Relaxed structures: SnSi4C5

In SnSi4C5, one C atom in 15 (site 4 of 5) was replaced by B or N. All runs used one cell of 30 atoms, in which the atoms and the lattice relaxed.

B substituting for C (site 4 of 5) in SnSi4C5 (P3m1), 1 in 15, relaxed in PBE (VASP):
{"group": "P31m", "cell": {"a": 5.544, "c": 13.245}, "sites": [["B", "1a", 0, 0, 0.5585], ["C", "1a", 0, 0, 0.9405], ["C", "2b", "1/3", "2/3", 0.558], ["C", "2b", "1/3", "2/3", 0.9425], ["C", "3c", 0, 0.3319, 0.1277], ["C", "3c", 0, 0.3376, 0.7517], ["C", "3c", 0, 0.6642, 0.3665], ["Si", "1a", 0, 0, 0.412], ["Si", "1a", 0, 0, 0.7946], ["Si", "2b", "1/3", "2/3", 0.4141], ["Si", "2b", "1/3", "2/3", 0.7977], ["Si", "3c", 0, 0.3325, 0.9867], ["Si", "3c", 0, 0.3395, 0.6062], ["Sn", "3c", 0, 0.6652, 0.2011]]}

N substituting for C (site 4 of 5) in SnSi4C5 (P3m1), 1 in 15, relaxed in PBE (VASP):
{"group": "P31m", "cell": {"a": 5.526, "c": 13.09}, "sites": [["C", "1a", 0, 0, 0.9419], ["C", "2b", "1/3", "2/3", 0.5576], ["C", "2b", "1/3", "2/3", 0.941], ["C", "3c", 0, 0.3309, 0.7481], ["C", "3c", 0, 0.3337, 0.1297], ["C", "3c", 0, 0.6679, 0.3706], ["N", "1a", 0, 0, 0.5571], ["Si", "1a", 0, 0, 0.4118], ["Si", "1a", 0, 0, 0.7972], ["Si", "2b", "1/3", "2/3", 0.413], ["Si", "2b", "1/3", "2/3", 0.7959], ["Si", "3c", 0, 0.3336, 0.9887], ["Si", "3c", 0, 0.3383, 0.6042], ["Sn", "3c", 0, 0.6672, 0.201]]}
